Orthorhombic MnFePdNi2Pt3 from first principles

This crystal was derived from MnFePdNi5 (Amm2; itself made from Ni3Fe by substitution) by replacing 60% of the Ni by Pt in an ordered pattern.

Method
Structure relaxed by PBE in the program VASP. Also run on that structure: LAK (VASP). Relaxed separately: the machine-learned potential MACE-MPA-0.

Computing times, on virtual CPUs of a shared server
Method | k-points | One run
PBE (VASP) | 10×7×7 | 3.2 min on 6 CPUs
LAK (VASP) | 10×7×7 | 6.6 min on 16 CPUs
MACE-MPA-0 | n/a | under 1 s on 1 CPU
One run is the wall time to compute the 8-atom cell from scratch, at fixed geometry with those k-points, plus any analysis of its bands, orbitals and charges, which differs between methods.

The density of states is a broadened average over interpolated bands, and can be 20% or more from the value at the Fermi level itself. The formation energy's elemental references include antiferromagnetic fcc Mn. Bulk MnFePdNi2Pt3 was computed with parallel spins. At its relaxed geometry under PBE, one antiparallel start ends about 35 meV per magnetic atom higher, and no other order was tried.

Structure
data_MnFePdNi2Pt3
_symmetry_space_group_name_H-M 'Amm2'
_symmetry_Int_Tables_number 38
_cell_length_a 3.716
_cell_length_b 7.714
_cell_length_c 7.725
_cell_angle_alpha 90
_cell_angle_beta 90
_cell_angle_gamma 90
loop_
_atom_site_label
_atom_site_fract_x
_atom_site_fract_y
_atom_site_fract_z
Mn1 0 0 0.9998
Fe1 0 0 0.4987
Ni1 0 0.2478 0.25
Pt1 0.5 0.2524 0.0005
Pt2 0.5 0 0.2517
Pd1 0.5 0 0.7489

Stability
At 0 K, MACE-MPA-0 finds no imaginary vibration in a supercell of 64 atoms.

Properties
Property | PBE | MACE-MPA-0 | LAK
Formation energy (eV/atom) | −0.235 | −0.241 | n/a
Spin moment per atom (μB) | 1.20 | n/a | 1.34
Volume per atom (Å³) | 13.84 | 13.91 | n/a
Bulk modulus (GPa) | n/a | 199 | n/a
Density of states within 0.4 eV of E_F (states/eV per atom) | 0.84 | n/a | 0.43

It has no band gap in PBE, and the states at the Fermi level are mainly Ni d and Pt d.